Relaxed structures: MgNi2O3

In MgNi2O3, every Ni atom was replaced by Mn, Fe or Pd. Each began in the structure of MgNi2O3, and the atoms and the lattice relaxed within its symmetry.

MgNi2O3 (C2/m), spin-polarized, relaxed in r2SCAN:
{"group": "C2/m", "cell": {"a": 5.116, "b": 8.826, "c": 2.961, "beta": 125.3}, "sites": [["Mg", "2a", 0, 0, 0], ["Ni", "4g", 0, 0.3326, 0], ["O", "2d", 0, 0.5, 0.5], ["O", "4h", 0, 0.1663, 0.5]]}

MgNi2O3 (C2/m), spin-polarized, relaxed in HSE06:
{"group": "C2/m", "cell": {"a": 5.123, "b": 8.846, "c": 2.963, "beta": 125.29}, "sites": [["Mg", "2a", 0, 0, 0], ["Ni", "4g", 0, 0.3326, 0], ["O", "2d", 0, 0.5, 0.5], ["O", "4h", 0, 0.1663, 0.5]]}

MgMn2O3 (C2/m), spin-polarized, relaxed in PBEsol:
{"group": "C2/m", "cell": {"a": 5.221, "b": 9.3, "c": 3.018, "beta": 124.3}, "sites": [["Mg", "2a", 0, 0, 0], ["Mn", "4g", 0, 0.3314, 0], ["O", "2d", 0, 0.5, 0.5], ["O", "4h", 0, 0.1572, 0.5]]}

MgFe2O3 (C2/m), spin-polarized, not the ground state, relaxed in PBEsol:
{"group": "C2/m", "cell": {"a": 5.019, "b": 8.999, "c": 2.953, "beta": 122.2}, "sites": [["Fe", "4g", 0, 0.323, 0], ["Mg", "2a", 0, 0, 0], ["O", "2d", 0, 0.5, 0.5], ["O", "4h", 0, 0.1597, 0.5]]}

MgPd2O3 (started in Immm), unstable to distortion according to a learned potential, relaxed in r2SCAN:
{"group": "C2/m", "cell": {"a": 5.283, "b": 9.725, "c": 3.086, "beta": 125.72}, "sites": [["Mg", "2a", 0, 0, 0], ["O", "2d", 0, 0.5, 0.5], ["O", "4h", 0, 0.1452, 0.5], ["Pd", "4g", 0, 0.3354, 0]]}

MgPd2O3 (C2/m), held on the lattice of MgNi2O3, relaxed in PBEsol:
{"group": "C2/m", "cell": {"a": 5.091, "b": 8.733, "c": 2.956, "beta": 125.36}, "sites": [["Mg", "2a", 0, 0, 0], ["O", "2d", 0, 0.5, 0.5], ["O", "4h", 0, 0.1478, 0.5], ["Pd", "4g", 0, 0.3315, 0]]}

MgPd2O3 (C2/m), held on the lattice of MgNi2O3, relaxed in r2SCAN:
{"group": "C2/m", "cell": {"a": 5.116, "b": 8.826, "c": 2.961, "beta": 125.3}, "sites": [["Mg", "2a", 0, 0, 0], ["O", "2d", 0, 0.5, 0.5], ["O", "4h", 0, 0.1468, 0.5], ["Pd", "4g", 0, 0.332, 0]]}

MgPd2O3 (C2/m), held on the lattice of MgNi2O3, relaxed in HSE06:
{"group": "C2/m", "cell": {"a": 5.123, "b": 8.846, "c": 2.963, "beta": 125.29}, "sites": [["Mg", "2a", 0, 0, 0], ["O", "2d", 0, 0.5, 0.5], ["O", "4h", 0, 0.1478, 0.5], ["Pd", "4g", 0, 0.3331, 0]]}
